Relaxed structures: InGa3As2Sb2

Biaxial strain was applied to InGa3As2Sb2 in the (11-20) plane. Positive strain is tensile. Indices refer to the conventional cell of the ordered crystal (R3m). The atoms and the rest of the lattice relaxed, so that the only stress is the imposed one.

InGa3As2Sb2 (R3m), relaxed in r2SCAN:
{"group": "R3m", "cell": {"a": 4.248, "c": 41.894}, "sites": [["As", "3a", 0, 0, 0.6841], ["As", "3a", 0, 0, 0.9412], ["Ga", "3a", 0, 0, 0.0002], ["Ga", "3a", 0, 0, 0.2575], ["Ga", "3a", 0, 0, 0.7427], ["In", "3a", 0, 0, 0.4985], ["Sb", "3a", 0, 0, 0.1941], ["Sb", "3a", 0, 0, 0.4316]]}

InGa3As2Sb2 (R3m), relaxed in PBEsol:
{"group": "R3m", "cell": {"a": 4.232, "c": 41.763}, "sites": [["As", "3a", 0, 0, 0.684], ["As", "3a", 0, 0, 0.9412], ["Ga", "3a", 0, 0, 0.0003], ["Ga", "3a", 0, 0, 0.2576], ["Ga", "3a", 0, 0, 0.7427], ["In", "3a", 0, 0, 0.4984], ["Sb", "3a", 0, 0, 0.1942], ["Sb", "3a", 0, 0, 0.4316]]}

InGa3As2Sb2 (R3m), relaxed in HSE06:
{"group": "R3m", "cell": {"a": 4.25, "c": 41.971}, "sites": [["As", "3a", 0, 0, 0.6845], ["As", "3a", 0, 0, 0.9412], ["Ga", "3a", 0, 0, 0], ["Ga", "3a", 0, 0, 0.2565], ["Ga", "3a", 0, 0, 0.7433], ["In", "3a", 0, 0, 0.4989], ["Sb", "3a", 0, 0, 0.1935], ["Sb", "3a", 0, 0, 0.432]]}

InGa3As2Sb2 (R3m), -3% biaxial strain in the (11-20) plane, relaxed in r2SCAN:
{"group": "Cm", "cell": {"a": 7.137, "b": 4.34, "c": 13.752, "beta": 99.96}, "sites": [["As", "2a", 0.1797, 0.5, 0.0511], ["As", "2a", 0.4415, 0.5, 0.8223], ["Ga", "2a", 0.0001, 0, 0.0013], ["Ga", "2a", 0.2419, 0.5, 0.2292], ["Ga", "2a", 0.2623, 0, 0.7736], ["In", "2a", 0.0071, 0.5, 0.4967], ["Sb", "2a", 0.1933, 0, 0.5819], ["Sb", "2a", 0.4241, 0, 0.294]]}

InGa3As2Sb2 (R3m), -3% biaxial strain in the (11-20) plane, relaxed in PBEsol:
{"group": "Cm", "cell": {"a": 7.11, "b": 4.331, "c": 13.709, "beta": 99.96}, "sites": [["As", "2a", 0.1791, 0.5, 0.0505], ["As", "2a", 0.4419, 0.5, 0.8222], ["Ga", "2a", 0.0006, 0, 0.0017], ["Ga", "2a", 0.2411, 0.5, 0.2291], ["Ga", "2a", 0.2636, 0, 0.7741], ["In", "2a", 0.0075, 0.5, 0.4963], ["Sb", "2a", 0.1932, 0, 0.5821], ["Sb", "2a", 0.4228, 0, 0.2939]]}

InGa3As2Sb2 (R3m), -3% biaxial strain in the (11-20) plane, relaxed in HSE06:
{"group": "Cm", "cell": {"a": 7.14, "b": 4.339, "c": 13.779, "beta": 99.95}, "sites": [["As", "2a", 0.1807, 0.5, 0.0518], ["As", "2a", 0.4432, 0.5, 0.8221], ["Ga", "2a", 0.0008, 0, 0.0009], ["Ga", "2a", 0.2435, 0.5, 0.23], ["Ga", "2a", 0.2635, 0, 0.7724], ["In", "2a", 0.0031, 0.5, 0.4969], ["Sb", "2a", 0.1894, 0, 0.5812], ["Sb", "2a", 0.4259, 0, 0.2948]]}

InGa3As2Sb2 (R3m), -3% biaxial strain in the (11-20) plane, relaxed in r2SCAN0+SOC:
{"group": "Cm", "cell": {"a": 7.086, "b": 4.298, "c": 13.691, "beta": 99.93}, "sites": [["As", "2a", 0.1818, 0.5, 0.0521], ["As", "2a", 0.4433, 0.5, 0.8224], ["Ga", "2a", 0.0012, 0, 0.0007], ["Ga", "2a", 0.2446, 0.5, 0.2303], ["Ga", "2a", 0.2628, 0, 0.7714], ["In", "2a", 0.0006, 0.5, 0.4971], ["Sb", "2a", 0.1883, 0, 0.581], ["Sb", "2a", 0.4274, 0, 0.2951]]}

InGa3As2Sb2 (R3m), -1.5% biaxial strain in the (11-20) plane, relaxed in r2SCAN:
{"group": "Cm", "cell": {"a": 7.247, "b": 4.291, "c": 13.965, "beta": 99.96}, "sites": [["As", "2a", 0.1824, 0.5, 0.0518], ["As", "2a", 0.4412, 0.5, 0.8231], ["Ga", "2a", 0.0003, 0, 0.0008], ["Ga", "2a", 0.2428, 0.5, 0.2286], ["Ga", "2a", 0.2594, 0, 0.773], ["In", "2a", 0.0021, 0.5, 0.4961], ["Sb", "2a", 0.1933, 0, 0.5822], ["Sb", "2a", 0.4286, 0, 0.2944]]}

InGa3As2Sb2 (R3m), -1.5% biaxial strain in the (11-20) plane, relaxed in PBEsol:
{"group": "Cm", "cell": {"a": 7.22, "b": 4.275, "c": 13.922, "beta": 99.96}, "sites": [["As", "2a", 0.1822, 0.5, 0.0513], ["As", "2a", 0.4415, 0.5, 0.823], ["Ga", "2a", 0.0007, 0, 0.0013], ["Ga", "2a", 0.2428, 0.5, 0.2284], ["Ga", "2a", 0.2602, 0, 0.7735], ["In", "2a", 0.001, 0.5, 0.4956], ["Sb", "2a", 0.1929, 0, 0.5825], ["Sb", "2a", 0.4287, 0, 0.2944]]}

InGa3As2Sb2 (R3m), -1.5% biaxial strain in the (11-20) plane, relaxed in HSE06:
{"group": "Cm", "cell": {"a": 7.251, "b": 4.289, "c": 13.992, "beta": 99.95}, "sites": [["As", "2a", 0.184, 0.5, 0.0529], ["As", "2a", 0.4431, 0.5, 0.8228], ["Ga", "2a", 0.0012, 0, 0.0003], ["Ga", "2a", 0.2443, 0.5, 0.2301], ["Ga", "2a", 0.2602, 0, 0.7707], ["In", "2a", 0.4976, 0, 0.4967], ["Sb", "2a", 0.1892, 0, 0.5809], ["Sb", "2a", 0.4305, 0, 0.2957]]}

InGa3As2Sb2 (R3m), -1.5% biaxial strain in the (11-20) plane, relaxed in r2SCAN0+SOC:
{"group": "Cm", "cell": {"a": 7.195, "b": 4.247, "c": 13.903, "beta": 99.93}, "sites": [["As", "2a", 0.1839, 0.5, 0.0529], ["As", "2a", 0.4416, 0.5, 0.8232], ["Ga", "2a", 0.0008, 0, 0.0003], ["Ga", "2a", 0.2442, 0.5, 0.23], ["Ga", "2a", 0.2585, 0, 0.7702], ["In", "2a", 0.4987, 0, 0.4968], ["Sb", "2a", 0.1915, 0, 0.581], ["Sb", "2a", 0.4308, 0, 0.2957]]}

InGa3As2Sb2 (R3m), +1.5% biaxial strain in the (11-20) plane, relaxed in r2SCAN:
{"group": "Cm", "cell": {"a": 7.468, "b": 4.211, "c": 14.39, "beta": 99.96}, "sites": [["As", "2a", 0.1851, 0.5, 0.0531], ["As", "2a", 0.4414, 0.5, 0.8241], ["Ga", "2a", 0.2418, 0.5, 0.2279], ["Ga", "2a", 0.2564, 0, 0.7719], ["Ga", "2a", 0.4997, 0.5, 0.0001], ["In", "2a", 0.4967, 0, 0.4954], ["Sb", "2a", 0.1957, 0, 0.5824], ["Sb", "2a", 0.4332, 0, 0.2952]]}

InGa3As2Sb2 (R3m), +1.5% biaxial strain in the (11-20) plane, relaxed in PBEsol:
{"group": "Cm", "cell": {"a": 7.44, "b": 4.195, "c": 14.346, "beta": 99.96}, "sites": [["As", "2a", 0.1851, 0.5, 0.0528], ["As", "2a", 0.4413, 0.5, 0.824], ["Ga", "2a", 0.2419, 0.5, 0.2278], ["Ga", "2a", 0.2561, 0, 0.7722], ["Ga", "2a", 0.4997, 0.5, 0.0004], ["In", "2a", 0.4968, 0, 0.495], ["Sb", "2a", 0.1957, 0, 0.5825], ["Sb", "2a", 0.4334, 0, 0.2953]]}

InGa3As2Sb2 (R3m), +1.5% biaxial strain in the (11-20) plane, relaxed in HSE06:
{"group": "Cm", "cell": {"a": 7.472, "b": 4.223, "c": 14.418, "beta": 99.95}, "sites": [["As", "2a", 0.1852, 0.5, 0.0541], ["As", "2a", 0.4412, 0.5, 0.8241], ["Ga", "2a", 0.2424, 0.5, 0.2296], ["Ga", "2a", 0.2554, 0, 0.7687], ["Ga", "2a", 0.4997, 0.5, 0.9999], ["In", "2a", 0.4983, 0, 0.4966], ["Sb", "2a", 0.1948, 0, 0.5805], ["Sb", "2a", 0.433, 0, 0.2964]]}

InGa3As2Sb2 (R3m), +1.5% biaxial strain in the (11-20) plane, relaxed in r2SCAN0+SOC:
{"group": "Cm", "cell": {"a": 7.414, "b": 4.188, "c": 14.326, "beta": 99.93}, "sites": [["As", "2a", 0.0595, 0, 0.1758], ["As", "2a", 0.3153, 0, 0.946], ["Ga", "2a", 0.0009, 0, 0.0004], ["Ga", "2a", 0.2451, 0.5, 0.2307], ["Ga", "2a", 0.2579, 0, 0.7708], ["In", "2a", 0.0003, 0.5, 0.5037], ["Sb", "2a", 0.0671, 0.5, 0.7037], ["Sb", "2a", 0.3038, 0.5, 0.4189]]}

InGa3As2Sb2 (R3m), +3% biaxial strain in the (11-20) plane, relaxed in r2SCAN:
{"group": "Cm", "cell": {"a": 7.578, "b": 4.175, "c": 14.603, "beta": 99.96}, "sites": [["As", "2a", 0.1861, 0.5, 0.0537], ["As", "2a", 0.4423, 0.5, 0.8246], ["Ga", "2a", 0.2408, 0.5, 0.2275], ["Ga", "2a", 0.2565, 0, 0.7715], ["Ga", "2a", 0.5, 0.5, 0.9998], ["In", "2a", 0.4934, 0, 0.4952], ["Sb", "2a", 0.1965, 0, 0.5823], ["Sb", "2a", 0.4345, 0, 0.2954]]}

InGa3As2Sb2 (R3m), +3% biaxial strain in the (11-20) plane, relaxed in PBEsol:
{"group": "Cm", "cell": {"a": 7.55, "b": 4.14, "c": 14.558, "beta": 99.96}, "sites": [["As", "2a", 0.0577, 0, 0.1753], ["As", "2a", 0.3132, 0, 0.9466], ["Ga", "2a", 0.0003, 0, 0.9999], ["Ga", "2a", 0.2447, 0.5, 0.2278], ["Ga", "2a", 0.259, 0, 0.7729], ["In", "2a", 0.0081, 0.5, 0.506], ["Sb", "2a", 0.0641, 0.5, 0.7045], ["Sb", "2a", 0.3028, 0.5, 0.4171]]}

InGa3As2Sb2 (R3m), +3% biaxial strain in the (11-20) plane, relaxed in HSE06:
{"group": "Cm", "cell": {"a": 7.582, "b": 4.182, "c": 14.631, "beta": 99.95}, "sites": [["As", "2a", 0.0573, 0, 0.1758], ["As", "2a", 0.3138, 0, 0.9458], ["Ga", "2a", 0.2435, 0.5, 0.2294], ["Ga", "2a", 0.2592, 0, 0.7716], ["Ga", "2a", 0.5, 0.5, 0.0005], ["In", "2a", 0.0067, 0.5, 0.5046], ["Sb", "2a", 0.0657, 0.5, 0.7038], ["Sb", "2a", 0.3039, 0.5, 0.4185]]}

InGa3As2Sb2 (R3m), +3% biaxial strain in the (11-20) plane, relaxed in r2SCAN0+SOC:
{"group": "Cm", "cell": {"a": 7.524, "b": 4.157, "c": 14.538, "beta": 99.93}, "sites": [["As", "2a", 0.1853, 0.5, 0.0543], ["As", "2a", 0.4415, 0.5, 0.8244], ["Ga", "2a", 0.2411, 0.5, 0.2286], ["Ga", "2a", 0.2554, 0, 0.7697], ["Ga", "2a", 0.4992, 0.5, 0.9992], ["In", "2a", 0.4966, 0, 0.4959], ["Sb", "2a", 0.1968, 0, 0.5814], ["Sb", "2a", 0.4341, 0, 0.2964]]}

InGa3As2Sb2 (R3m), +3% biaxial strain in the (11-20) plane, other dimensions held, relaxed in r2SCAN:
{"group": "Cm", "cell": {"a": 7.578, "b": 4.248, "c": 14.603, "beta": 99.96}, "sites": [["As", "2a", 0.0583, 0, 0.1756], ["As", "2a", 0.3149, 0, 0.9463], ["Ga", "2a", 0.0002, 0, 0.0001], ["Ga", "2a", 0.2433, 0.5, 0.2286], ["Ga", "2a", 0.2586, 0, 0.772], ["In", "2a", 0.0034, 0.5, 0.5042], ["Sb", "2a", 0.0671, 0.5, 0.7048], ["Sb", "2a", 0.3042, 0.5, 0.4183]]}

InGa3As2Sb2 (R3m), +3% biaxial strain in the (11-20) plane, other dimensions held, relaxed in PBEsol:
{"group": "Cm", "cell": {"a": 7.55, "b": 4.232, "c": 14.558, "beta": 99.96}, "sites": [["As", "2a", 0.1852, 0.5, 0.0534], ["As", "2a", 0.4416, 0.5, 0.8243], ["Ga", "2a", 0.2413, 0.5, 0.2279], ["Ga", "2a", 0.2563, 0, 0.7718], ["Ga", "2a", 0.4996, 0.5, 0.0003], ["In", "2a", 0.4966, 0, 0.4951], ["Sb", "2a", 0.1961, 0, 0.5818], ["Sb", "2a", 0.4332, 0, 0.2953]]}

InGa3As2Sb2 (R3m), +3% biaxial strain in the (11-20) plane, other dimensions held, relaxed in HSE06:
{"group": "Cm", "cell": {"a": 7.582, "b": 4.25, "c": 14.631, "beta": 99.95}, "sites": [["As", "2a", 0.058, 0, 0.1758], ["As", "2a", 0.3147, 0, 0.9455], ["Ga", "2a", 0.0001, 0, 0.0003], ["Ga", "2a", 0.2437, 0.5, 0.2309], ["Ga", "2a", 0.2583, 0, 0.7706], ["In", "2a", 0.0033, 0.5, 0.5036], ["Sb", "2a", 0.0669, 0.5, 0.7037], ["Sb", "2a", 0.305, 0.5, 0.4196]]}

InGa3As2Sb2 (R3m), +3% biaxial strain in the (11-20) plane, other dimensions held, relaxed in r2SCAN0+SOC:
{"group": "Cm", "cell": {"a": 7.524, "b": 4.217, "c": 14.538, "beta": 99.93}, "sites": [["As", "2a", 0.1843, 0.5, 0.0544], ["As", "2a", 0.4407, 0.5, 0.8243], ["Ga", "2a", 0.2418, 0.5, 0.2292], ["Ga", "2a", 0.2554, 0, 0.7692], ["Ga", "2a", 0.4989, 0.5, 0.9995], ["In", "2a", 0.4996, 0, 0.4965], ["Sb", "2a", 0.1964, 0, 0.5807], ["Sb", "2a", 0.4329, 0, 0.2962]]}
